Relaxed structures: Hg2SeTe

Films of Hg2SeTe with (110) faces were cut to different thicknesses. Each has the bulk's composition, and bare surfaces. Indices refer to the conventional cell of the ordered crystal (Pmn21). On the cubic axes of the simpler crystal in which Se and Te aren't told apart, (110) is of the type {310}. The in-plane lattice was held at the bulk's, and all atoms relaxed.

The (110) surface of Hg2SeTe (Pmn21), 4.0 Å film, relaxed in r2SCAN (VASP):
8
Lattice="6.3733 0 0 0 10.102 0 0 0 16.0519" pbc="T T F"
Te 4.78 2.783 6.336
Se 1.593 4.848 7.277
Hg 0 1.514 8.026
Hg 3.187 1.513 8.026
Hg 0 6.565 8.024
Hg 3.187 6.563 8.028
Se 4.78 8.28 8.775
Te 1.593 0.243 9.716

The (110) surface of Hg2SeTe (Pmn21), 4.0 Å film, relaxed in PBEsol (VASP):
8
Lattice="6.3155 0 0 0 10.0213 0 0 0 16.0519" pbc="T T F"
Te 4.736 3.002 6.533
Se 1.579 4.74 7.393
Hg 3.157 1.503 8.027
Hg 6.315 1.499 8.025
Hg 0.001 6.512 8.026
Hg 3.158 6.512 8.026
Se 4.737 8.284 8.659
Te 1.579 0.001 9.519

The (110) surface of Hg2SeTe (Pmn21), 8.0 Å film, relaxed in r2SCAN (VASP):
16
Lattice="6.3733 0 0 0 10.102 0 0 0 20.0584" pbc="T T F"
Te 5.096 1.667 5.954
Se 1.756 5.098 7.418
Hg 3.392 0.998 7.845
Hg 0.211 2.947 7.818
Hg 6.211 6.579 7.87
Se 4.375 8.081 8.567
Te 1.544 1.176 9.801
Hg 2.907 5.962 9.773
Te 4.73 3.868 10.257
Hg 6.094 9.185 10.286
Se 1.189 7.065 11.491
Hg 3.397 2.098 12.24
Hg 0.206 4.046 12.213
Hg 3.025 8.567 12.189
Se 4.943 10.048 12.641
Te 1.91 3.378 14.105

The (110) surface of Hg2SeTe (Pmn21), 8.0 Å film, relaxed in PBEsol (VASP):
16
Lattice="6.3155 0 0 0 10.0213 0 0 0 20.0584" pbc="T T F"
Te 5.138 1.703 6.033
Se 1.725 5.045 7.402
Hg 3.381 0.969 7.829
Hg 6.181 6.589 7.853
Hg 0.037 3.042 8.058
Se 4.373 8.108 8.574
Hg 2.913 6.019 9.618
Te 1.513 1.112 9.754
Te 4.671 3.892 10.304
Hg 6.071 9.006 10.44
Se 1.215 6.918 11.485
Hg 3.195 1.962 12
Hg 0.223 4.035 12.23
Hg 3.023 8.437 12.205
Se 4.883 9.98 12.657
Te 1.98 3.301 14.025

The (110) surface of Hg2SeTe (Pmn21), 12.0 Å film, relaxed in r2SCAN (VASP):
24
Lattice="6.3733 0 0 0 10.102 0 0 0 24.0649" pbc="T T F"
Te 4.63 2.262 6.059
Hg 4.469 10.096 7.347
Se 1.734 5.121 7.437
Hg 0.293 2.878 7.772
Hg 6.259 6.636 8.048
Se 4.444 8.098 8.876
Te 1.694 0.854 9.204
Hg 2.725 5.59 9.929
Te 4.867 3.939 10.38
Hg 6.12 9.903 10.732
Hg 2.946 2.054 11.433
Se 1.244 7.13 11.447
Hg 6.133 5.008 12.632
Se 4.431 10.034 12.618
Hg 2.934 7.26 13.333
Te 1.68 3.123 13.684
Hg 5.912 1.472 14.136
Te 4.881 6.208 14.861
Se 1.257 9.066 15.189
Hg 3.073 0.425 16.017
Hg 3.48 4.184 16.293
Se 4.921 1.941 16.628
Hg 1.282 7.068 16.718
Te 1.443 4.8 18.006

The (110) surface of Hg2SeTe (Pmn21), 12.0 Å film, relaxed in PBEsol (VASP):
24
Lattice="6.3155 0 0 0 10.0213 0 0 0 24.0649" pbc="T T F"
Te 4.41 2.387 6.299
Se 1.716 4.975 7.44
Hg 4.229 0.098 7.552
Hg 6.222 6.548 8.026
Hg 0.132 2.858 8.057
Se 4.422 8 8.932
Te 1.647 0.817 9.252
Hg 2.768 5.601 9.799
Te 4.875 3.959 10.457
Hg 6.261 9.288 10.744
Hg 3.016 2.004 11.357
Se 1.352 7.017 11.517
Se 4.51 10.01 12.548
Hg 6.174 5.002 12.708
Hg 3.103 7.739 13.321
Te 1.717 3.046 13.608
Hg 5.926 1.405 14.266
Te 4.805 6.188 14.813
Se 1.265 9.027 15.133
Hg 3.065 0.457 16.038
Hg 3.29 4.148 16.008
Hg 1.071 6.907 16.513
Se 4.874 2.031 16.625
Te 1.252 4.619 17.766
